Relaxed structures: In3GaP4

One point defect at a time was put into In3GaP4: P vacancy (next to 2 Ga and 2 In); In vacancy (site 2 of 3); P-on-In antisite (site 2 of 3). The perfect cell has 32 atoms. Its lattice was held, and the atoms relaxed.

In3GaP4 (I212121), relaxed in PBEsol:
{"group": "I2_12_12_1", "cell": {"a": 5.762, "b": 5.776, "c": 23.034}, "sites": [["Ga", "4c", 0, 0.25, 0.9402], ["In", "4c", 0, 0.25, 0.183], ["In", "4c", 0, 0.25, 0.4399], ["In", "4c", 0, 0.25, 0.6869], ["P", "4a", 0.242, 0.5, 0.25], ["P", "4b", 0.25, 0.4761, 0], ["P", "8d", 0.2332, 0.0087, 0.8803]]}

A neutral P vacancy (next to 2 Ga and 2 In) in In3GaP4 (I212121), 32-atom cell, relaxed in PBEsol:
31
Lattice="-5.7618 -5.7765 0 -5.7618 5.7765 0 2.8809 -2.8882 -11.517" pbc="T T T"
P -7.236 -2.741 -11.5
In 0.314 -4.718 -10.666
In -5.73 -4.321 -10.195
Ga -2.875 -7.25 -10.079
Ga -2.478 -1.749 -9.855
P -1.408 -5.788 -8.909
P 1.456 -2.97 -8.913
P -4.221 -2.828 -8.745
P -1.468 -0.006 -8.705
In -2.773 -4.367 -7.275
In 0.08 -1.524 -7.322
In -5.793 -1.395 -7.288
In -2.946 1.497 -7.227
P -4.33 -5.765 -5.806
P -1.401 -2.864 -5.76
P -7.234 -2.825 -5.747
P -4.397 0.043 -5.738
In -5.799 -4.334 -4.284
In -2.901 -1.411 -4.306
In -8.707 -1.377 -4.187
In -5.791 1.484 -4.17
P -4.326 -2.88 -2.804
P -1.546 0.07 -2.754
P -7.39 0.208 -2.65
P -4.357 2.92 -2.632
In -5.848 -1.385 -1.401
Ga -2.904 1.493 -1.404
Ga -8.795 1.625 -1.263
In -5.993 4.309 -1.129
P -7.183 -3.045 -0.001
P -4.222 0.043 -0.036

A neutral In vacancy (site 2 of 3) in In3GaP4 (I212121), 32-atom cell, spin-polarized, relaxed in PBEsol:
31
Lattice="-5.7618 -5.7765 0 -5.7618 5.7765 0 2.8809 -2.8882 -11.517" pbc="T T T"
Ga -2.881 -1.444 -10.168
Ga -2.881 -7.221 -10.135
In -5.762 -4.332 -10.146
In 0 -4.332 -10.093
P -4.23 -2.834 -8.759
P -1.532 -0.054 -8.759
P -1.544 -5.849 -8.712
P 1.544 -2.816 -8.712
In -2.939 -4.36 -7.154
In -5.816 -1.538 -7.213
In 0.055 -1.351 -7.213
In -2.823 1.471 -7.154
P -1.392 -2.876 -5.772
P -4.37 -0.012 -5.772
P -4.493 -5.596 -5.575
P -7.03 -3.068 -5.575
In -8.643 -1.444 -4.368
In -2.881 -1.444 -4.288
In -5.762 1.444 -4.223
P -4.298 -3.055 -2.907
P -1.464 0.167 -2.907
P -7.294 0.031 -2.759
P -4.23 2.857 -2.759
In -5.725 -1.523 -1.465
In -5.799 4.412 -1.465
Ga -2.85 1.411 -1.44
Ga -8.674 1.477 -1.44
P -7.204 -3.036 -0.016
P -10.081 0.148 -0.016
P -4.316 0.104 -0.029
P -7.208 2.784 -0.029

A neutral P-on-In antisite (site 2 of 3) in In3GaP4 (I212121), 32-atom cell, spin-polarized, relaxed in PBEsol:
32
Lattice="-5.7618 -5.7765 0 -5.7618 5.7765 0 2.8809 -2.8882 -11.517" pbc="T T T"
In -5.762 -4.332 -10.155
Ga -2.881 -1.444 -10.169
Ga -2.881 -7.221 -10.128
In 0 -4.332 -10.088
P -4.228 -2.841 -8.771
P -1.534 -0.047 -8.771
P -1.55 -5.847 -8.714
P 1.55 -2.818 -8.714
In -5.763 -1.485 -7.267
In 0.001 -1.404 -7.267
In -2.909 -4.328 -7.188
In -2.853 1.44 -7.188
P -1.389 -2.891 -5.764
P -4.373 0.002 -5.764
P -4.437 -5.694 -5.639
P -7.087 -2.97 -5.639
In -8.643 -1.444 -4.289
In -2.881 -1.444 -4.326
P -5.762 -4.332 -4.233
In -5.762 1.444 -4.214
P -4.273 -2.999 -2.87
P -1.489 0.111 -2.87
P -7.293 0.052 -2.751
P -4.231 2.836 -2.751
In -5.749 -1.476 -1.421
Ga -2.861 1.437 -1.403
Ga -8.663 1.451 -1.403
In -5.775 4.364 -1.421
P -7.193 -3.035 -0.011
P -10.093 0.147 -0.011
P -4.303 0.112 -0.019
P -7.22 2.776 -0.019
